Relaxed structures: NaAlAsI

Biaxial strain was applied to NaAlAsI in the (010) plane. Positive strain is tensile. Indices refer to the conventional cell of the ordered crystal (Fmmm). The atoms and the rest of the lattice relaxed, so that the only stress is the imposed one.

NaAlAsI (Fmmm), -1% biaxial strain in the (010) plane, relaxed in PBE (VASP):
{"group": "Fmmm", "cell": {"a": 6.842, "b": 11.139, "c": 11.599}, "sites": [["Al", "8g", 0.1962, 0, 0.5], ["As", "8i", 0, 0, 0.3249], ["I", "8h", 0, 0.1697, 0], ["Na", "8f", 0.25, 0.25, 0.25]]}

NaAlAsI (Fmmm), -0.5% biaxial strain in the (010) plane, relaxed in PBE (VASP):
{"group": "Fmmm", "cell": {"a": 6.877, "b": 11.113, "c": 11.657}, "sites": [["Al", "8g", 0.1956, 0, 0.5], ["As", "8i", 0, 0, 0.3258], ["I", "8h", 0, 0.1695, 0], ["Na", "8f", 0.25, 0.25, 0.25]]}

NaAlAsI (Fmmm), +0.5% biaxial strain in the (010) plane, relaxed in PBE (VASP):
{"group": "Fmmm", "cell": {"a": 6.946, "b": 11.065, "c": 11.775}, "sites": [["Al", "8g", 0.1945, 0, 0.5], ["As", "8i", 0, 0, 0.3275], ["I", "8h", 0, 0.169, 0], ["Na", "8f", 0.25, 0.25, 0.25]]}

NaAlAsI (Fmmm), +1% biaxial strain in the (010) plane, relaxed in PBE (VASP):
{"group": "Fmmm", "cell": {"a": 6.981, "b": 11.044, "c": 11.833}, "sites": [["Al", "8g", 0.194, 0, 0.5], ["As", "8i", 0, 0, 0.3283], ["I", "8h", 0, 0.1687, 0], ["Na", "8f", 0.25, 0.25, 0.25]]}

NaAlAsI (Fmmm), +1% biaxial strain in the (010) plane, other dimensions held, relaxed in PBE (VASP):
{"group": "Fmmm", "cell": {"a": 6.981, "b": 11.089, "c": 11.833}, "sites": [["Al", "8g", 0.194, 0, 0.5], ["As", "8i", 0, 0, 0.3283], ["I", "8h", 0, 0.1683, 0], ["Na", "8f", 0.25, 0.25, 0.25]]}
